Relaxed structures: NaBiS2

Films of NaBiS2 with (010) faces were cut to different thicknesses. Each has the bulk's composition, and bare surfaces. The in-plane lattice was held at the bulk's, and all atoms relaxed.

NaBiS2 (Fdd2), relaxed in PBEsol (VASP):
{"group": "Fdd2", "cell": {"a": 7.948, "b": 11.622, "c": 7.951}, "sites": [["Bi", "8a", 0, 0, 0.7454], ["Na", "8a", 0, 0, 0.2512], ["S", "16b", 0.0035, 0.2418, 0.7552]]}

The (010) surface of NaBiS2 (Fdd2), 5.8 Å film, relaxed in PBEsol (VASP):
8
Lattice="5.6214 -0.0002 0 -0.0017 5.6214 0 0 0 16.0978" pbc="T T F"
S 4.367 1.395 6.409
Bi 1.249 1.396 6.636
Na 4.23 4.204 6.811
S 1.433 4.208 6.869
S 1.434 1.397 9.228
Na 4.231 1.394 9.286
Bi 1.248 4.206 9.461
S 4.366 4.205 9.689

The (010) surface of NaBiS2 (Fdd2), 8.7 Å film, relaxed in PBEsol (VASP):
12
Lattice="5.6214 -0.0002 0 -0.0017 5.6214 0 0 0 19.0035" pbc="T T F"
Na 4.226 4.211 6.523
S 4.338 1.398 6.563
Bi 1.234 1.424 6.732
S 1.429 4.162 6.738
S 1.422 1.364 9.367
Na 4.229 1.392 9.502
Bi 1.418 4.202 9.502
S 4.256 4.199 9.637
S 1.458 4.191 12.266
Bi 4.196 4.387 12.272
S 4.223 1.283 12.441
Na 1.41 1.394 12.481

The (010) surface of NaBiS2 (Fdd2), 11.6 Å film, relaxed in PBEsol (VASP):
16
Lattice="5.6214 -0.0002 0 -0.0017 5.6214 0 0 0 21.9092" pbc="T T F"
S 4.356 1.395 6.466
Na 4.232 4.206 6.591
Bi 1.243 1.406 6.698
S 1.434 4.198 6.732
S 1.409 1.392 9.35
Na 4.212 1.395 9.311
Bi 1.381 4.208 9.467
S 4.291 4.205 9.603
S 1.48 4.205 12.306
Bi 4.192 4.208 12.442
Na 1.401 1.395 12.598
S 4.22 1.392 12.559
Bi 4.054 1.406 15.211
S 4.244 4.198 15.177
Na 1.422 4.206 15.318
S 1.545 1.395 15.443
